Relaxed structures: VZn2Ga

One point defect at a time was put into VZn2Ga: V vacancy; Zn-on-V antisite; O interstitial. The perfect cell has 32 atoms. Its lattice was held, and the atoms relaxed.

A neutral V vacancy in VZn2Ga (P4/mmm), 32-atom cell, relaxed in r2SCAN:
{"group": "I4/mmm", "cell": {"a": 10.619, "c": 7.768}, "sites": [["Ga", "8i", 0, 0.2457, 0], ["Ga", "8j", 0, 0.2498, 0.5], ["V", "2b", 0, 0, 0.5], ["V", "4c", 0, 0.5, 0], ["V", "8h", 0.2468, 0.2468, 0], ["Zn", "16k", 0.1254, 0.3746, 0.25], ["Zn", "16m", 0.1233, 0.1233, 0.2472]]}

A neutral V vacancy in VZn2Ga (P4/mmm), 32-atom cell, relaxed in PBEsol:
{"group": "I4/mmm", "cell": {"a": 10.566, "c": 7.727}, "sites": [["Ga", "8i", 0, 0.2452, 0], ["Ga", "8j", 0, 0.2498, 0.5], ["V", "2b", 0, 0, 0.5], ["V", "4c", 0, 0.5, 0], ["V", "8h", 0.2471, 0.2471, 0], ["Zn", "16k", 0.1254, 0.3746, 0.25], ["Zn", "16m", 0.1232, 0.1232, 0.247]]}

A neutral Zn-on-V antisite in VZn2Ga (P4/mmm), 32-atom cell, relaxed in r2SCAN:
{"group": "I4/mmm", "cell": {"a": 10.619, "c": 7.768}, "sites": [["Ga", "8i", 0, 0.2542, 0], ["Ga", "8j", 0, 0.2493, 0.5], ["V", "2b", 0, 0, 0.5], ["V", "4c", 0, 0.5, 0], ["V", "8h", 0.249, 0.249, 0], ["Zn", "2a", 0, 0, 0], ["Zn", "16k", 0.1251, 0.3749, 0.25], ["Zn", "16m", 0.1258, 0.1258, 0.2499]]}

A neutral Zn-on-V antisite in VZn2Ga (P4/mmm), 32-atom cell, relaxed in PBEsol:
{"group": "I4/mmm", "cell": {"a": 10.566, "c": 7.727}, "sites": [["Ga", "8i", 0, 0.2537, 0], ["Ga", "8j", 0, 0.2493, 0.5], ["V", "2b", 0, 0, 0.5], ["V", "4c", 0, 0.5, 0], ["V", "8h", 0.2495, 0.2495, 0], ["Zn", "2a", 0, 0, 0], ["Zn", "16k", 0.1251, 0.3749, 0.25], ["Zn", "16m", 0.1257, 0.1257, 0.2493]]}

A neutral O interstitial in VZn2Ga (P4/mmm), 32-atom cell, spin-polarized, relaxed in r2SCAN:
{"group": "I4/mmm", "cell": {"a": 10.619, "c": 7.768}, "sites": [["Ga", "16n", 0, 0.2529, 0.2473], ["O", "2b", 0, 0, 0.5], ["V", "4d", 0, 0.5, 0.25], ["V", "4e", 0, 0, 0.2363], ["V", "8f", 0.25, 0.25, 0.25], ["Zn", "8h", 0.1275, 0.1275, 0], ["Zn", "8h", 0.138, 0.138, 0.5], ["Zn", "16l", 0.1226, 0.3766, 0]]}

A neutral O interstitial in VZn2Ga (P4/mmm), 32-atom cell, spin-polarized, relaxed in PBEsol:
{"group": "I4/mmm", "cell": {"a": 10.566, "c": 7.727}, "sites": [["Ga", "16n", 0, 0.2519, 0.2519], ["O", "2a", 0, 0, 0], ["V", "4d", 0, 0.5, 0.25], ["V", "4e", 0, 0, 0.2563], ["V", "8f", 0.25, 0.25, 0.25], ["Zn", "8h", 0.1254, 0.1254, 0.5], ["Zn", "8h", 0.139, 0.139, 0], ["Zn", "16l", 0.1221, 0.376, 0.5]]}
